FeGa4Al (I4/mcm)

The starting structure is a calculated one from the Alexandria database (agm005920954).

Structure relaxed by PBEsol in the program VASP. Also run on that structure: r2SCAN (VASP) and TASK (VASP). Relaxed separately: the machine-learned potential MACE-MPA-0.

Computing times, on virtual CPUs of a shared Intel Xeon server
Method | k-points | One run
PBEsol (VASP) | 7×7×7 | not given
r2SCAN (VASP) | 7×7×7 | not given
TASK (VASP) | 7×7×7 | not given
MACE-MPA-0 | n/a | under 1 s on 1 CPU
PBEsol+DMFT (w2dynamics) | 6×6×6 | 5.5 min on 8 CPUs
One run is the wall time to compute the 12-atom cell from scratch, at fixed geometry with those k-points, plus any analysis of its bands, orbitals and charges, which differs between methods. DMFT's k-points and times are for primitive cells, which can have fewer atoms, and one run covers its bands and all the iterations of its loop.

TASK is a meta-GGA for band gaps, whose exchange depends strongly on the kinetic energy density, with LDA correlation. The density of states is a broadened average over interpolated bands, and can be 20% or more from the value at the Fermi level itself. Bulk FeGa4Al was computed with parallel spins. At its relaxed geometry under PBEsol, the lower of two antiparallel starts ends within 15 meV per magnetic atom, so the true order is left open.

Formation energy (eV/atom): PBEsol gives −0.156, MACE-MPA-0 gives −0.157
Spin moment per atom (μB): PBEsol gives 0.07, r2SCAN gives 0.25, TASK gives 0.27
Volume per atom (Å³): PBEsol gives 15.25, MACE-MPA-0 gives 15.35
Bulk modulus (GPa): MACE-MPA-0 gives 70
Density of states within 0.4 eV of E_F (states/eV per atom): PBEsol gives 0.61, r2SCAN gives 0.40, TASK gives 0.36

It has no band gap in PBEsol, and the states at the Fermi level are mainly Fe d and Ga p. Dynamical mean-field theory (PBEsol+DMFT in w2dynamics; U = 6.6 eV and J = 0.82 eV on Fe d) describes the paramagnet at 600 K. Such results depend on U and J. The paramagnet is a Fermi liquid. It has a mass enhancement of 1.4 and no large unscreened d moment.

At 0 K, MACE-MPA-0 finds no imaginary vibration at the zone centre.

data_FeGa4Al
_symmetry_space_group_name_H-M 'I4/mcm'
_symmetry_Int_Tables_number 140
_cell_length_a 6.207
_cell_length_b 6.207
_cell_length_c 9.498
_cell_angle_alpha 90
_cell_angle_beta 90
_cell_angle_gamma 90
loop_
_atom_site_label
_atom_site_fract_x
_atom_site_fract_y
_atom_site_fract_z
Al1 0 0 0
Fe1 0 0 0.25
Ga1 0.3432 0.1568 0.1441